Relaxed structures: Cu3AsSe4

In Cu3AsSe4, every Cu atom was replaced by Li or Au. Each began in the structure of Cu3AsSe4, and the atoms and the lattice relaxed within its symmetry.

Cu3AsSe4 (P-43m), relaxed in LDA (Quantum ESPRESSO):
{"group": "P-43m", "cell": {"a": 5.461}, "sites": [["As", "1a", 0, 0, 0], ["Cu", "3c", 0, 0.5, 0.5], ["Se", "4e", 0.2616, 0.2616, 0.2616]]}

Cu3AsSe4 (P-43m), relaxed in BEEF-vdW (VASP):
{"group": "P-43m", "cell": {"a": 5.675}, "sites": [["As", "1a", 0, 0, 0], ["Cu", "3c", 0, 0.5, 0.5], ["Se", "4e", 0.2575, 0.2575, 0.2575]]}

Cu3AsSe4 (P-43m), relaxed in HSE06 (VASP):
{"group": "P-43m", "cell": {"a": 5.565}, "sites": [["As", "1a", 0, 0, 0], ["Cu", "3c", 0, 0.5, 0.5], ["Se", "4e", 0.2493, 0.2493, 0.2493]]}

Li3AsSe4 (P-43m), relaxed in PBEsol (GPAW):
{"group": "P-43m", "cell": {"a": 5.75}, "sites": [["As", "1a", 0, 0, 0], ["Li", "3c", 0, 0.5, 0.5], ["Se", "4e", 0.2354, 0.2354, 0.2354]]}

Li3AsSe4 (P-43m), relaxed in LDA (Quantum ESPRESSO):
{"group": "P-43m", "cell": {"a": 5.63}, "sites": [["As", "1a", 0, 0, 0], ["Li", "3c", 0, 0.5, 0.5], ["Se", "4e", 0.2398, 0.2398, 0.2398]]}

Li3AsSe4 (P-43m), relaxed in BEEF-vdW (VASP):
{"group": "P-43m", "cell": {"a": 5.814}, "sites": [["As", "1a", 0, 0, 0], ["Li", "3c", 0, 0.5, 0.5], ["Se", "4e", 0.2368, 0.2368, 0.2368]]}

Li3AsSe4 (P-43m), relaxed in HSE06 (VASP):
{"group": "P-43m", "cell": {"a": 5.763}, "sites": [["As", "1a", 0, 0, 0], ["Li", "3c", 0, 0.5, 0.5], ["Se", "4e", 0.2332, 0.2332, 0.2332]]}

Au3AsSe4 (P-43m), relaxed in PBEsol (GPAW):
{"group": "P-43m", "cell": {"a": 5.876}, "sites": [["As", "1a", 0, 0, 0], ["Au", "3c", 0, 0.5, 0.5], ["Se", "4e", 0.248, 0.248, 0.248]]}

Au3AsSe4 (P-43m), relaxed in LDA (Quantum ESPRESSO):
{"group": "P-43m", "cell": {"a": 5.808}, "sites": [["As", "1a", 0, 0, 0], ["Au", "3c", 0, 0.5, 0.5], ["Se", "4e", 0.2498, 0.2498, 0.2498]]}

Au3AsSe4 (P-43m), relaxed in BEEF-vdW (VASP):
{"group": "P-43m", "cell": {"a": 6.029}, "sites": [["As", "1a", 0, 0, 0], ["Au", "3c", 0, 0.5, 0.5], ["Se", "4e", 0.2446, 0.2446, 0.2446]]}

Au3AsSe4 (P-43m), relaxed in HSE06 (VASP):
{"group": "P-43m", "cell": {"a": 5.888}, "sites": [["As", "1a", 0, 0, 0], ["Au", "3c", 0, 0.5, 0.5], ["Se", "4e", 0.2388, 0.2388, 0.2388]]}
